Relaxed structures: CdHgZn2S4

Biaxial strain was applied to CdHgZn2S4 in the (010) plane. Positive strain is tensile. Indices refer to the conventional cell of the ordered crystal (Cm). On the hexagonal axes of the simpler crystal in which Cd and Hg aren't told apart, (010) is of the type {11-20}. The atoms and the rest of the lattice relaxed, so that the only stress is the imposed one.

CdHgZn2S4 (Cm), -1.2% biaxial strain in the (010) plane, relaxed in r2SCAN (VASP):
{"group": "Cm", "cell": {"a": 14.724, "b": 4.019, "c": 6.782, "beta": 117.41}, "sites": [["Cd", "2a", 0.2517, 0, 0.9187], ["Hg", "2a", 0.2573, 0.5, 0.4227], ["S", "2a", 0.1751, 0, 0.1796], ["S", "2a", 0.1762, 0.5, 0.681], ["S", "2a", 0.4449, 0, 0.1083], ["S", "2a", 0.449, 0.5, 0.6121], ["Zn", "2a", 0.4984, 0.5, 0.9999], ["Zn", "2a", 0.4995, 0, 0.4963]]}

CdHgZn2S4 (Cm), -1.2% biaxial strain in the (010) plane, relaxed in PBE (VASP):
{"group": "Cm", "cell": {"a": 14.846, "b": 4.065, "c": 6.864, "beta": 117.53}, "sites": [["Cd", "2a", 0.2515, 0, 0.9185], ["Hg", "2a", 0.256, 0.5, 0.4218], ["S", "2a", 0.1758, 0, 0.1795], ["S", "2a", 0.177, 0.5, 0.6823], ["S", "2a", 0.445, 0, 0.1086], ["S", "2a", 0.4487, 0.5, 0.6119], ["Zn", "2a", 0.4983, 0.5, 0.9994], ["Zn", "2a", 0.4996, 0, 0.4965]]}

CdHgZn2S4 (Cm), -2.4% biaxial strain in the (010) plane, relaxed in r2SCAN (VASP):
{"group": "Cm", "cell": {"a": 14.546, "b": 4.076, "c": 6.699, "beta": 117.41}, "sites": [["Cd", "2a", 0.2509, 0, 0.9192], ["Hg", "2a", 0.2567, 0.5, 0.4221], ["S", "2a", 0.1754, 0, 0.1862], ["S", "2a", 0.1771, 0.5, 0.6874], ["S", "2a", 0.4454, 0, 0.1043], ["S", "2a", 0.45, 0.5, 0.6083], ["Zn", "2a", 0.4973, 0.5, 0.9972], ["Zn", "2a", 0.4993, 0, 0.4939]]}

CdHgZn2S4 (Cm), -2.4% biaxial strain in the (010) plane, relaxed in PBE (VASP):
{"group": "Cm", "cell": {"a": 14.666, "b": 4.119, "c": 6.781, "beta": 117.53}, "sites": [["Cd", "2a", 0.2509, 0, 0.9189], ["Hg", "2a", 0.2553, 0.5, 0.4217], ["S", "2a", 0.1763, 0, 0.1856], ["S", "2a", 0.1777, 0.5, 0.6884], ["S", "2a", 0.4456, 0, 0.105], ["S", "2a", 0.4495, 0.5, 0.6083], ["Zn", "2a", 0.4975, 0.5, 0.9968], ["Zn", "2a", 0.4991, 0, 0.4942]]}

CdHgZn2S4 (Cm), -3.6% biaxial strain in the (010) plane, relaxed in r2SCAN (VASP):
{"group": "Cm", "cell": {"a": 14.367, "b": 4.139, "c": 6.617, "beta": 117.41}, "sites": [["Cd", "2a", 0.2501, 0, 0.9203], ["Hg", "2a", 0.2558, 0.5, 0.4224], ["S", "2a", 0.176, 0, 0.1941], ["S", "2a", 0.1779, 0.5, 0.6954], ["S", "2a", 0.4462, 0, 0.0991], ["S", "2a", 0.4509, 0.5, 0.6032], ["Zn", "2a", 0.4963, 0.5, 0.9934], ["Zn", "2a", 0.4987, 0, 0.4907]]}

CdHgZn2S4 (Cm), -3.6% biaxial strain in the (010) plane, relaxed in PBE (VASP):
{"group": "Cm", "cell": {"a": 14.485, "b": 4.178, "c": 6.697, "beta": 117.53}, "sites": [["Cd", "2a", 0.2502, 0, 0.92], ["Hg", "2a", 0.2545, 0.5, 0.4225], ["S", "2a", 0.1769, 0, 0.1931], ["S", "2a", 0.1782, 0.5, 0.6959], ["S", "2a", 0.4464, 0, 0.0999], ["S", "2a", 0.4503, 0.5, 0.6034], ["Zn", "2a", 0.4969, 0.5, 0.9932], ["Zn", "2a", 0.4985, 0, 0.4906]]}

CdHgZn2S4 (Cm), -3.6% biaxial strain in the (010) plane, other dimensions held, relaxed in r2SCAN (VASP):
{"group": "Cm", "cell": {"a": 14.367, "b": 3.967, "c": 6.617, "beta": 117.41}, "sites": [["Cd", "2a", 0.251, 0, 0.9209], ["Hg", "2a", 0.2593, 0.5, 0.4235], ["S", "2a", 0.1739, 0, 0.1841], ["S", "2a", 0.1767, 0.5, 0.6832], ["S", "2a", 0.4447, 0, 0.1051], ["S", "2a", 0.4512, 0.5, 0.6109], ["Zn", "2a", 0.4961, 0.5, 0.9972], ["Zn", "2a", 0.4991, 0, 0.4938]]}

CdHgZn2S4 (Cm), -3.6% biaxial strain in the (010) plane, other dimensions held, relaxed in PBE (VASP):
{"group": "Cm", "cell": {"a": 14.485, "b": 4.015, "c": 6.697, "beta": 117.53}, "sites": [["Cd", "2a", 0.2513, 0, 0.9204], ["Hg", "2a", 0.2574, 0.5, 0.4234], ["S", "2a", 0.1751, 0, 0.1837], ["S", "2a", 0.1771, 0.5, 0.6851], ["S", "2a", 0.4453, 0, 0.1055], ["S", "2a", 0.4505, 0.5, 0.6102], ["Zn", "2a", 0.4965, 0.5, 0.9968], ["Zn", "2a", 0.4988, 0, 0.4936]]}
